Sn2SbVO6 (Amm2)

Sn2SbVO6 was built from Pb2SbVO6 (Amm2; itself made from PbZrO3 by substitution) by replacing Pb by Sn.

The DFT code relaxed the cell in PBE, with the DFT code's soft PAW datasets, plane waves to 420 eV, Gaussian smearing of 0.1 eV. That geometry also served for the hybrid HSE06. A copy was also relaxed with the machine-learned potential PET-OMat-S.

Computing times, on virtual CPUs of a shared Intel Xeon (Granite Rapids) server
Method | k-points | One run
PBE | 4×6×6 | 40 s on 1 CPU
r2SCAN | 4×6×6 | 66 s on 1 CPU
HSE06 | 2×3×3 | 2.3 min on 2 CPUs
PET-OMat-S | n/a | under 1 s on 1 CPU
One run is the wall time to compute the 10-atom cell from scratch, at fixed geometry with those k-points, plus any analysis of its bands, orbitals and charges, which differs between methods.

A machine-learned potential finds that this structure, once disturbed, distorts and gains at least 40 meV per atom. The HSE06 k-mesh misses a band edge, which was reached by a step of 0.62 eV along the PBE bands.

Method | Band gap (eV) | Formation energy (eV/atom) | Volume per atom (Å³) | Highest TO phonon at Γ (cm⁻¹)
PBE | 1.29 | −1.563 | 18.01 | 812
HSE06 | 2.21 | n/a | n/a | n/a
PET-OMat-S | n/a | n/a | 17.99 | 796

In PBE the gap is direct; the valence edge is mainly O p and Sb s; the conduction edge is mainly V d.

At 0 K, PBE finds it unstable, with imaginary vibration at the zone centre (down to 123i cm⁻¹).

The crystal is orthorhombic (Amm2). Its primitive cell in POSCAR format:
Sn2SbVO6
1.0
0 0 7.5504
1.2368 -4.8003 0
4.9569 0.0434 0
O V Sb Sn
6 1 1 2
Direct
0 0.1196 0.5742
0 0.5742 0.1196
0.7986 0.5895 0.5895
0.5 0.0684 0.5749
0.5 0.5749 0.0684
0.2014 0.5895 0.5895
0 0.4711 0.4711
0.5 0.4853 0.4853
0.7435 0.8707 0.8707
0.2565 0.8707 0.8707

V has 4 O at 1.69 to 1.78 Å; Sn has 5 O at 2.24 to 2.56 Å; Sb has 4 O at 2.01 to 2.40 Å.